Relaxed structures: Ga4TeSe3

One point defect at a time was put into Ga4TeSe3: Se vacancy (site 2 of 3); H interstitial. The perfect cell has 32 atoms. Its lattice was held, and the atoms relaxed.

Ga4TeSe3 (P3m1), relaxed in r2SCAN+D3(BJ) (VASP):
{"group": "P3m1", "cell": {"a": 3.839, "c": 16.325}, "sites": [["Ga", "1a", 0, 0, 0.6712], ["Ga", "1a", 0, 0, 0.8201], ["Ga", "1b", "1/3", "2/3", 0.1837], ["Ga", "1b", "1/3", "2/3", 0.3321], ["Se", "1a", 0, 0, 0.4007], ["Se", "1b", "1/3", "2/3", 0.603], ["Se", "1b", "1/3", "2/3", 0.8887], ["Te", "1a", 0, 0, 0.1005]]}

A neutral Se vacancy (site 2 of 3) in Ga4TeSe3 (P3m1), 32-atom cell, relaxed in r2SCAN+D3(BJ) (VASP):
{"group": "P3m1", "cell": {"a": 7.678, "c": 16.325}, "sites": [["Ga", "1a", 0, 0, 0.6705], ["Ga", "1a", 0, 0, 0.8194], ["Ga", "1b", "1/3", "2/3", 0.188], ["Ga", "1b", "1/3", "2/3", 0.3362], ["Ga", "3d", 0.3127, 0.1564, 0.3348], ["Ga", "3d", 0.327, 0.1635, 0.1845], ["Ga", "3d", 0.5001, 0.0001, 0.8181], ["Ga", "3d", 0.5001, 0.0002, 0.6688], ["Se", "1b", "1/3", "2/3", 0.6011], ["Se", "1b", "1/3", "2/3", 0.8869], ["Se", "3d", 0.3316, 0.1658, 0.6008], ["Se", "3d", 0.3343, 0.1671, 0.8873], ["Se", "3d", 0.5013, 0.0026, 0.4012], ["Te", "1a", 0, 0, 0.096], ["Te", "3d", 0.0013, 0.5006, 0.1037]]}

A neutral Se vacancy (site 2 of 3) in Ga4TeSe3 (P3m1), 32-atom cell, relaxed in PBE+D3(BJ) (GPAW):
{"group": "P3m1", "cell": {"a": 7.714, "c": 16.115}, "sites": [["Ga", "1a", 0, 0, 0.6697], ["Ga", "1a", 0, 0, 0.8218], ["Ga", "1b", "1/3", "2/3", 0.1871], ["Ga", "1b", "1/3", "2/3", 0.3382], ["Ga", "3d", 0.0001, 0.5, 0.8203], ["Ga", "3d", 0.3044, 0.1522, 0.3364], ["Ga", "3d", 0.323, 0.1615, 0.1823], ["Ga", "3d", 0.5001, 0.0001, 0.6678], ["Se", "1b", "1/3", "2/3", 0.5974], ["Se", "1b", "1/3", "2/3", 0.8921], ["Se", "3d", 0.3313, 0.1656, 0.5972], ["Se", "3d", 0.3345, 0.1673, 0.8922], ["Se", "3d", 0.5022, 0.0043, 0.4038], ["Te", "1a", 0, 0, 0.0882], ["Te", "3d", 0.0012, 0.5006, 0.1003]]}

A neutral H interstitial in Ga4TeSe3 (P3m1), 32-atom cell, relaxed in r2SCAN+D3(BJ) (VASP):
{"group": "P3m1", "cell": {"a": 7.678, "c": 16.325}, "sites": [["Ga", "1a", 0, 0, 0.1865], ["Ga", "1a", 0, 0, 0.3348], ["Ga", "1c", "2/3", "1/3", 0.6423], ["Ga", "1c", "2/3", "1/3", 0.8506], ["Ga", "3d", 0.1644, 0.3288, 0.6731], ["Ga", "3d", 0.1645, 0.3289, 0.8226], ["Ga", "3d", 0.5001, 0.0002, 0.3352], ["Ga", "3d", 0.5002, 0.0003, 0.1865], ["H", "1c", "2/3", "1/3", 0.7468], ["Se", "1a", 0, 0, 0.6016], ["Se", "1a", 0, 0, 0.8939], ["Se", "1c", "2/3", "1/3", 0.4045], ["Se", "3d", 0.0121, 0.506, 0.8949], ["Se", "3d", 0.0142, 0.5071, 0.6005], ["Se", "3d", 0.1663, 0.3325, 0.4036], ["Te", "1c", "2/3", "1/3", 0.1025], ["Te", "3d", 0.1665, 0.3331, 0.1031]]}

A neutral H interstitial in Ga4TeSe3 (P3m1), 32-atom cell, relaxed in PBE+D3(BJ) (GPAW):
{"group": "P3m1", "cell": {"a": 7.714, "c": 16.115}, "sites": [["Ga", "1a", 0, 0, 0.1839], ["Ga", "1a", 0, 0, 0.3353], ["Ga", "1c", "2/3", "1/3", 0.6398], ["Ga", "1c", "2/3", "1/3", 0.8548], ["Ga", "3d", 0.1639, 0.3277, 0.6723], ["Ga", "3d", 0.164, 0.3279, 0.8253], ["Ga", "3d", 0.5002, 0.0004, 0.3358], ["Ga", "3d", 0.5003, 0.0005, 0.1838], ["H", "1c", "2/3", "1/3", 0.7477], ["Se", "1a", 0, 0, 0.5974], ["Se", "1a", 0, 0, 0.9], ["Se", "1c", "2/3", "1/3", 0.4081], ["Se", "3d", 0.0135, 0.5067, 0.9009], ["Se", "3d", 0.0155, 0.5077, 0.5963], ["Se", "3d", 0.1661, 0.3322, 0.4069], ["Te", "1c", "2/3", "1/3", 0.0972], ["Te", "3d", 0.1665, 0.3329, 0.0981]]}
